Relaxed structures: KTaO3

Shear strain was applied to KTaO3 between [110] and [001]. The strain is the decrease of the right angle between them, in hundredths of a radian. Only the atoms relaxed in the strained cells.

KTaO3 (Pm-3m), relaxed in vdW-DF2 (VASP):
{"group": "Pm-3m", "cell": {"a": 4.078}, "sites": [["K", "1a", 0, 0, 0], ["O", "3c", 0, 0.5, 0.5], ["Ta", "1b", 0.5, 0.5, 0.5]]}

KTaO3 (Pm-3m), +0.75% shear strain between [110] and [001], relaxed in HSE06 (VASP):
{"group": "C2/m", "cell": {"a": 5.64, "b": 5.64, "c": 3.988, "beta": 90.43}, "sites": [["K", "2a", 0, 0, 0], ["O", "2b", 0, 0.5, 0], ["O", "4f", 0.25, 0.25, 0.5], ["Ta", "2d", 0, 0.5, 0.5]]}

KTaO3 (Pm-3m), +0.75% shear strain between [110] and [001], relaxed in PBEsol (VASP):
{"group": "C2/m", "cell": {"a": 5.643, "b": 5.643, "c": 3.99, "beta": 90.43}, "sites": [["K", "2a", 0, 0, 0], ["O", "2b", 0, 0.5, 0], ["O", "4f", 0.25, 0.25, 0.5], ["Ta", "2d", 0, 0.5, 0.5]]}

KTaO3 (Pm-3m), +0.75% shear strain between [110] and [001], relaxed in r2SCAN (VASP):
{"group": "C2/m", "cell": {"a": 5.651, "b": 5.651, "c": 3.996, "beta": 90.43}, "sites": [["K", "2a", 0, 0, 0], ["O", "2b", 0, 0.5, 0], ["O", "4f", 0.25, 0.25, 0.5], ["Ta", "2d", 0, 0.5, 0.5]]}

KTaO3 (Pm-3m), +0.75% shear strain between [110] and [001], relaxed in vdW-DF2 (VASP):
{"group": "C2/m", "cell": {"a": 5.767, "b": 5.767, "c": 4.078, "beta": 90.43}, "sites": [["K", "2a", 0, 0, 0], ["O", "2b", 0, 0.5, 0], ["O", "4f", 0.25, 0.25, 0.5], ["Ta", "2d", 0, 0.5, 0.5]]}

KTaO3 (Pm-3m), +0.75% shear strain between [110] and [001], relaxed in LDA (SIESTA):
{"group": "C2/m", "cell": {"a": 5.582, "b": 5.582, "c": 3.947, "beta": 90.43}, "sites": [["K", "2a", 0, 0, 0], ["O", "2b", 0, 0.5, 0], ["O", "4f", 0.25, 0.25, 0.5], ["Ta", "2d", 0, 0.5, 0.5]]}

KTaO3 (Pm-3m), +1.5% shear strain between [110] and [001], relaxed in HSE06 (VASP):
{"group": "C2/m", "cell": {"a": 5.64, "b": 5.64, "c": 3.988, "beta": 90.86}, "sites": [["K", "2a", 0, 0, 0], ["O", "2b", 0, 0.5, 0], ["O", "4f", 0.25, 0.25, 0.5], ["Ta", "2d", 0, 0.5, 0.5]]}

KTaO3 (Pm-3m), +1.5% shear strain between [110] and [001], relaxed in PBEsol (VASP):
{"group": "C2/m", "cell": {"a": 5.643, "b": 5.643, "c": 3.99, "beta": 90.86}, "sites": [["K", "2a", 0, 0, 0], ["O", "2b", 0, 0.5, 0], ["O", "4f", 0.25, 0.25, 0.5], ["Ta", "2d", 0, 0.5, 0.5]]}

KTaO3 (Pm-3m), +1.5% shear strain between [110] and [001], relaxed in r2SCAN (VASP):
{"group": "C2/m", "cell": {"a": 5.651, "b": 5.651, "c": 3.996, "beta": 90.86}, "sites": [["K", "2a", 0, 0, 0], ["O", "2b", 0, 0.5, 0], ["O", "4f", 0.25, 0.25, 0.5], ["Ta", "2d", 0, 0.5, 0.5]]}

KTaO3 (Pm-3m), +1.5% shear strain between [110] and [001], relaxed in vdW-DF2 (VASP):
{"group": "C2/m", "cell": {"a": 5.767, "b": 5.767, "c": 4.078, "beta": 90.86}, "sites": [["K", "2a", 0, 0, 0], ["O", "2b", 0, 0.5, 0], ["O", "4f", 0.25, 0.25, 0.5], ["Ta", "2d", 0, 0.5, 0.5]]}

KTaO3 (Pm-3m), +1.5% shear strain between [110] and [001], relaxed in LDA (SIESTA):
{"group": "C2/m", "cell": {"a": 5.582, "b": 5.582, "c": 3.947, "beta": 90.86}, "sites": [["K", "2a", 0, 0, 0], ["O", "2b", 0, 0.5, 0], ["O", "4f", 0.25, 0.25, 0.5], ["Ta", "2d", 0, 0.5, 0.5]]}

KTaO3 (Pm-3m), +2.25% shear strain between [110] and [001], relaxed in HSE06 (VASP):
{"group": "C2/m", "cell": {"a": 5.64, "b": 5.64, "c": 3.988, "beta": 91.29}, "sites": [["K", "2a", 0, 0, 0], ["O", "2b", 0, 0.5, 0], ["O", "4f", 0.25, 0.25, 0.5], ["Ta", "2d", 0, 0.5, 0.5]]}

KTaO3 (Pm-3m), +2.25% shear strain between [110] and [001], relaxed in PBEsol (VASP):
{"group": "C2/m", "cell": {"a": 5.643, "b": 5.643, "c": 3.99, "beta": 91.29}, "sites": [["K", "2a", 0, 0, 0], ["O", "2b", 0, 0.5, 0], ["O", "4f", 0.25, 0.25, 0.5], ["Ta", "2d", 0, 0.5, 0.5]]}

KTaO3 (Pm-3m), +2.25% shear strain between [110] and [001], relaxed in r2SCAN (VASP):
{"group": "C2/m", "cell": {"a": 5.651, "b": 5.651, "c": 3.996, "beta": 91.29}, "sites": [["K", "2a", 0, 0, 0], ["O", "2b", 0, 0.5, 0], ["O", "4f", 0.25, 0.25, 0.5], ["Ta", "2d", 0, 0.5, 0.5]]}

KTaO3 (Pm-3m), +2.25% shear strain between [110] and [001], relaxed in vdW-DF2 (VASP):
{"group": "C2/m", "cell": {"a": 5.768, "b": 5.767, "c": 4.078, "beta": 91.29}, "sites": [["K", "2a", 0, 0, 0], ["O", "2b", 0, 0.5, 0], ["O", "4f", 0.25, 0.25, 0.5], ["Ta", "2d", 0, 0.5, 0.5]]}
